Sc6Fe3Zn3BC2 (C2/m)

This crystal was derived from Sc2FeZnC (P4/mmm) by replacing 33.3% of the C by B in an ordered pattern.

VASP relaxed the cell in r2SCAN, with PBE PAW potentials (B, C, Sc_sv, Fe, Zn), a 520 eV cutoff, Gaussian smearing of 0.1 eV. That geometry also served for the hybrid HSE06 (VASP).

Computing times, on virtual CPUs of a shared Intel Xeon server
Method | k-points | One run
r2SCAN (VASP) | 6×6×5 | not given
SCAN (VASP) | 6×6×5 | not given
HSE06 (VASP) | 6×6×6 | not given
PBEsol+DMFT (w2dynamics) | 6×6×6 | 8.6 min on 16 CPUs
One run is the wall time to compute the 15-atom cell from scratch, at fixed geometry with those k-points, plus any analysis of its bands, orbitals and charges, which differs between methods. HSE06 (VASP) takes its exact exchange from every second k-point along each axis. DMFT's k-points and times are for primitive cells, which can have fewer atoms, and one run covers its bands and all the iterations of its loop.

The properties listed below are for a state with no moment on Fe. The formation energy's elemental references include diamond-cubic C. HSE06 tends to make a metal's bands too wide and its moments too large, so a GGA is often nearer to measurement. The density of states is a broadened average over interpolated bands, and can be 20% or more from the value at the Fermi level itself.

The crystal is monoclinic (C2/m). Its primitive cell in POSCAR format:
Sc6Fe3Zn3BC2
1.0
4.5768 -0.0006 3.6494
-0.0006 4.5768 3.6494
-4.5786 -4.5786 3.6524
B C Sc Fe Zn
1 2 6 3 3
Direct
0.1667 0.1667 0.1667
0.5012 0.5012 0.5041
0.8321 0.8321 0.8292
0.9965 0.5037 0.9964
0.3368 0.8296 0.3369
0.6667 0.1667 0.6667
0.5037 0.9965 0.9964
0.8296 0.3368 0.3369
0.1667 0.6667 0.6667
0.9964 0.9964 0.9958
0.337 0.337 0.3376
0.6667 0.6667 0.6667
0.1667 0.1667 0.6667
0.4987 0.4987 0.0041
0.8347 0.8347 0.3293

Method | Formation energy (eV/atom) | Volume per atom (Å³) | Density of states within 0.4 eV of E_F (states/eV per atom)
r2SCAN | −0.328 | 15.30 | 0.42
HSE06 | n/a | n/a | 0.26

It has no band gap in r2SCAN, and the states at the Fermi level are mainly Fe d and Sc d. It has none in HSE06 either. GAM in the program VASP disagrees on the density of states within 0.4 eV of E_F, giving 0.55 states/eV per atom. r2SCAN in the program GPAW has no result, as it didn't converge within the allowed steps. WC in the program GPAW has no result, as it didn't converge within the allowed steps. Dynamical mean-field theory (PBEsol+DMFT in w2dynamics; U = 6.6 eV and J = 0.82 eV on Fe d) describes the paramagnet at 600 K. Such results depend on U and J. The paramagnet is a Fermi liquid. It has a mass enhancement of 1.3 and no large unscreened d moment.

At 0 K, the machine-learned potential SevenNet-l3i5 finds it unstable, with imaginary vibration at the zone centre (down to 74i cm⁻¹). Its r2SCAN energy of mixing from Sc2FeZnC and Sc2FeZnB in the P4/mmm structure is +9 meV/atom.